Relaxed structures: Ga5P4Sb

Films of Ga5P4Sb with (100) faces were cut to different thicknesses. Each has the bulk's composition, and bare surfaces. Indices refer to the conventional cell of the ordered crystal (Imm2). On the cubic axes of the simpler crystal in which P and Sb aren't told apart, (100) is of the type {110}. The in-plane lattice was held at the bulk's, and all atoms relaxed.

The (100) surface of Ga5P4Sb (Imm2), 4.0 Å film, relaxed in PBE (VASP):
20
Lattice="5.6315 0 0 0 19.9614 0 0 0 14.9952" pbc="T T F"
Sb 1.622 9.981 5.743
P 1.629 5.866 6.315
P 1.629 14.095 6.315
P 1.61 1.972 6.526
P 1.61 17.989 6.526
Ga 2.642 7.868 7.009
Ga 2.642 12.094 7.009
Ga 2.61 3.961 7.287
Ga 2.61 16.001 7.287
Ga 2.513 0 7.469
Ga 5.329 9.981 7.526
Ga 5.426 6.02 7.709
Ga 5.426 13.941 7.709
Ga 5.458 2.113 7.986
Ga 5.458 17.848 7.986
P 4.426 8.009 8.469
P 4.426 11.953 8.469
P 4.445 4.115 8.68
P 4.445 15.847 8.68
Sb 4.438 0 9.252

The (100) surface of Ga5P4Sb (Imm2), 6.0 Å film, relaxed in PBE (VASP):
30
Lattice="5.6315 0 0 0 19.9614 0 0 0 16.9904" pbc="T T F"
Sb 1.346 9.981 6.034
P 1.38 2.061 6.308
P 1.38 17.9 6.308
P 1.429 5.892 6.373
P 1.429 14.07 6.373
Ga 2.424 0 6.778
Ga 2.647 3.952 6.896
Ga 2.658 7.829 6.872
Ga 2.658 12.132 6.872
Ga 2.647 16.009 6.896
Sb 4.434 0 8.495
Ga 0.327 2.172 8.495
P 4.429 4.03 8.495
Ga 0.244 5.979 8.495
P 4.411 7.932 8.495
Ga 0.102 9.981 8.495
P 4.411 12.029 8.495
Ga 0.244 13.983 8.495
P 4.429 15.932 8.495
Ga 0.327 17.79 8.495
Ga 2.647 3.952 10.095
Ga 2.658 7.829 10.118
Ga 2.658 12.132 10.118
Ga 2.647 16.009 10.095
Ga 2.424 0 10.212
P 1.429 5.892 10.617
P 1.429 14.07 10.617
P 1.38 2.061 10.682
P 1.38 17.9 10.682
Sb 1.346 9.981 10.956

The (100) surface of Ga5P4Sb (Imm2), 8.0 Å film, relaxed in PBE (VASP):
40
Lattice="5.6315 0 0 0 19.9614 0 0 0 18.9856" pbc="T T F"
Sb 1.389 9.981 5.901
P 1.359 2.059 6.366
P 1.426 5.858 6.359
P 1.426 14.104 6.359
P 1.359 17.902 6.366
Ga 2.366 0 6.912
Ga 2.585 7.818 6.918
Ga 2.585 12.144 6.918
Ga 2.608 3.936 7.025
Ga 2.608 16.025 7.025
Ga 5.593 9.981 8.203
Ga 0.159 5.98 8.382
Ga 0.159 13.981 8.382
Ga 0.221 2.156 8.47
P 4.359 7.923 8.471
P 4.359 12.039 8.471
Ga 0.221 17.805 8.47
Sb 4.341 0 8.603
P 4.373 4.04 8.584
P 4.373 15.922 8.584
P 1.557 5.941 10.402
Sb 1.525 9.981 10.382
P 1.557 14.02 10.402
P 1.543 2.058 10.514
Ga 3.037 7.824 10.516
Ga 3.037 12.137 10.516
P 1.543 17.903 10.514
Ga 2.975 4.001 10.604
Ga 2.975 15.961 10.604
Ga 2.778 0 10.783
Ga 5.424 6.045 11.96
Ga 5.424 13.917 11.96
Ga 5.401 2.163 12.068
Ga 5.182 9.981 12.074
Ga 5.401 17.798 12.068
P 4.242 4.123 12.627
P 4.175 7.922 12.62
P 4.175 12.04 12.62
P 4.242 15.839 12.627
Sb 4.205 0 13.085
